Relaxed structures: VNbO4

In VNbO4, every V atom was replaced by Ti, Mn or Ru. Each began in the structure of VNbO4, and the atoms and the lattice relaxed within its symmetry.

MnNbO4 (Cmmm), spin-polarized, not the ground state, relaxed in PBE (Quantum ESPRESSO):
{"group": "Cmmm", "cell": {"a": 6.553, "b": 7.158, "c": 2.987}, "sites": [["Mn", "2a", 0, 0, 0], ["Nb", "2c", 0, 0.5, 0.5], ["O", "4h", 0.1903, 0, 0.5], ["O", "4i", 0, 0.3176, 0]]}
